Trigonal Pd6SiGe2 from first principles

This crystal was modelled from Pd2Si (P-62m) by replacing 66.7% of the Si by Ge in an ordered pattern.

Quantum ESPRESSO relaxed the cell in PBE, with SPMS 1.0 norm-conserving PBE pseudopotentials, cutoffs of 50 Ry for the orbitals and 200 Ry for the density, and Gaussian smearing of 0.1 eV. A copy was also relaxed with the machine-learned potential MACE-MPA-0 and AM05 (VASP).

Computing times, on virtual CPUs of a shared server
Method | k-points | One run
PBE (Quantum ESPRESSO) | 6×6×9 | 2.4 min on 8 CPUs
AM05 (VASP) | 6×6×9 | not given
SCAN (VASP) | 6×6×9 | not given
MACE-MPA-0 | n/a | under 1 s on 1 CPU
One run is the wall time to compute the 9-atom cell from scratch, at fixed geometry with those k-points, plus any analysis of its bands, orbitals and charges, which differs between methods.

The relaxed crystal lies within 0.1 Å of the higher symmetry P-6. In a test of crystals so near a higher symmetry, about one in twenty had stopped over 1 meV per atom short of its minimum. The density of states is a broadened average over interpolated bands, and can be 20% or more from the value at the Fermi level itself.

{"space_group": "P3 (No. 143)", "abc_angstrom": [6.684, 6.684, 3.535], "angles": [90, 90, 120], "sites": [["Ge", "1c", 0.6667, 0.3333, 0.0035], ["Si", "1b", 0.3333, 0.6667, 0.9998], ["Ge", "1a", 0, 0, 0.4995], ["Pd", "3d", 0.2717, 0.0056, 0.9995], ["Pd", "3d", 0.0326, 0.6192, 0.4996]]}

At 0 K, MACE-MPA-0 finds no imaginary vibration in a supercell of 72 atoms. Its PBE energy of mixing from Pd2Si and Pd2Ge in the P31m structure is +5 meV/atom.

Method | Formation energy (eV/atom) | Volume per atom (Å³) | Bulk modulus (GPa) | Density of states within 0.4 eV of E_F (states/eV per atom)
PBE | −0.574 | 15.20 | n/a | 0.23
MACE-MPA-0 | −0.586 | 15.20 | 147 | n/a
AM05 | −0.653 | 14.43 | n/a | 0.22

It has no band gap in PBE.